Computed properties of Ta3MoAs4 (C2)

Ta3MoAs4 was derived from TaAs (I41md) by replacing 25% of the Ta by Nb in an ordered pattern, then replacing Nb by Mo.

Method
We optimised the atoms and lattice with plane-wave r2SCAN, keeping the symmetry. For comparison we relaxed it with the hybrid HSE06 and the machine-learned potential PET-OMAD-S.

Computing times, on virtual CPUs of a shared AMD EPYC server
Method | k-points | One run
r2SCAN | 8×7×8 | 2.7 min on 1 CPU
r2SCAN+SOC | 8×7×8 | 2.2 min on 4 CPUs
HSE06 | 8×7×8 | 1.8 min on 8 CPUs
PET-OMAD-S | n/a | under 1 s on 1 CPU
One run is the wall time to compute the 8-atom cell from scratch, at fixed geometry with those k-points, plus any analysis of its bands, orbitals and charges, which differs between methods.

HSE06 tends to make a metal's bands too wide and its moments too large, so a GGA is often nearer to measurement. The density of states is a broadened average over interpolated bands, and can be 20% or more from the value at the Fermi level itself.

Structure
{"space_group": "C2 (No. 5)", "abc_angstrom": [4.849, 11.605, 4.848], "angles": [90, 90.42, 90], "sites": [["As", "2a", 0, 0.4188, 0], ["As", "2b", 0, 0.9185, 0.5], ["As", "4c", 0.251, 0.1669, 0.2482], ["Mo", "2a", 0, 0.9999, 0], ["Ta", "2b", 0, 0.4981, 0.5], ["Ta", "4c", 0.2471, 0.25, 0.749]]}

Stability
At 0 K, r2SCAN finds no imaginary vibration at the zone centre.

Properties
Property | r2SCAN | HSE06 | PET-OMAD-S
Formation energy (eV/atom) | −0.526 | −0.593 | −0.512
Volume per atom (Å³) | 17.05 | 16.82 | 16.75
Bulk modulus (GPa) | n/a | n/a | 181
Density of states at E_F (states/eV per atom) | 0.45 | 0.37 | n/a
Highest phonon at Γ (cm⁻¹) | 276 | n/a | 282

It has no band gap in r2SCAN, and the states at the Fermi level are mainly Ta d and Mo d. It has none in HSE06 either.